Relaxed structures: SiO2

One point defect at a time was put into SiO2: O vacancy; Si vacancy. The perfect cell has 27 atoms. Its lattice was held, and the atoms relaxed.

A neutral O vacancy in SiO2 (P3221), 27-atom cell, relaxed in PBE:
26
Lattice="0 -5.0226 -5.5106 -4.3497 2.5113 -5.5106 4.3497 2.5113 -5.5106" pbc="T T T"
Si -2.205 -1.357 -12.906
O 0.85 1.635 -12.135
O -0.942 -1.571 -11.908
Si 0.087 2.582 -11.041
Si -0.008 -2.449 -10.913
O 1.063 -1.413 -10.262
O 1.031 3.578 -10.147
O -0.701 1.566 -10.046
O 3.629 -0.832 -9.929
Si -2.101 1.164 -9.332
Si 2.245 -1.207 -9.167
O -1.888 -0.285 -8.624
O 2.496 -2.589 -8.343
O -2.494 2.32 -8.257
O 1.825 0.025 -8.197
O 2.315 2.694 -8.024
Si -2.297 -1.476 -7.571
Si 2.082 1.297 -7.219
O 0.813 -3.587 -6.522
O -1.034 -1.71 -6.546
O 3.401 1.047 -6.31
O 0.765 1.434 -6.271
Si 0.016 -2.511 -5.607
O 1.053 -1.45 -4.93
O -0.845 1.833 -4.223
Si -2.26 1.503 -3.452

A neutral Si vacancy in SiO2 (P3221), 27-atom cell, spin-polarized, relaxed in PBE:
26
Lattice="0 -5.0226 -5.5106 -4.3497 2.5113 -5.5106 4.3497 2.5113 -5.5106" pbc="T T T"
Si -2.291 -1.328 -12.839
O 0.704 1.569 -12.284
O -1.111 -1.476 -11.725
Si 0.038 2.543 -11.141
Si -0.039 -2.359 -10.902
O 1.132 -1.376 -10.326
O -0.687 1.641 -10.003
O 3.642 -0.788 -9.811
O -0.589 -3.098 -9.513
Si -2.052 1.202 -9.237
Si 2.246 -1.256 -9.137
O -1.729 -0.195 -8.476
O -2.444 -2.743 -8.352
O 2.48 -2.668 -8.378
O 2.29 2.443 -8.396
O 1.697 -0.151 -8.076
O -2.5 2.304 -8.134
Si -2.209 -1.354 -7.442
Si 1.978 1.241 -7.282
O 0.684 -3.475 -6.552
O 0.651 1.571 -6.393
O -1.095 -1.544 -6.279
O 3.287 1.032 -6.321
Si -0.002 -2.452 -5.496
O -3.121 0.946 -4.937
O 1.115 -1.473 -4.831
